Relaxed structures: TiVO4

In TiVO4, a fraction x of the Ti atoms was replaced by Hf. Every composition used one cell of 12 atoms with 2 of these sites, and the atoms and the lattice relaxed.

HfVO4 (F222), spin-polarized, relaxed in PBEsol (VASP):
{"group": "F222", "cell": {"a": 5.431, "b": 5.432, "c": 9.924}, "sites": [["Hf", "4a", 0, 0, 0], ["O", "8g", 0, 0, 0.2173], ["O", "8h", 0.25, 0.25, 0.5555], ["V", "4d", 0.25, 0.25, 0.75]]}
